Relaxed structures: HfTiNbN3

In HfTiNbN3, every Nb atom was replaced by V, Mo, Ta or W. Each began in the structure of HfTiNbN3, and the atoms and the lattice relaxed within its symmetry.

HfTiTaN3 (P3m1), relaxed in PBE (VASP):
{"group": "P3m1", "cell": {"a": 3.123, "c": 7.608}, "sites": [["Hf", "1b", "1/3", "2/3", 0.0044], ["N", "1a", 0, 0, 0.8296], ["N", "1b", "1/3", "2/3", 0.4934], ["N", "1c", "2/3", "1/3", 0.1751], ["Ta", "1c", "2/3", "1/3", 0.6586], ["Ti", "1a", 0, 0, 0.3388]]}

HfTiVN3 (P3m1), held on the lattice of HfTiNbN3, relaxed in PBE (VASP):
{"group": "P3m1", "cell": {"a": 3.123, "c": 7.613}, "sites": [["Hf", "1b", "1/3", "2/3", 0.995], ["N", "1a", 0, 0, 0.8226], ["N", "1b", "1/3", "2/3", 0.5034], ["N", "1c", "2/3", "1/3", 0.1734], ["Ti", "1a", 0, 0, 0.3492], ["V", "1c", "2/3", "1/3", 0.6565]]}
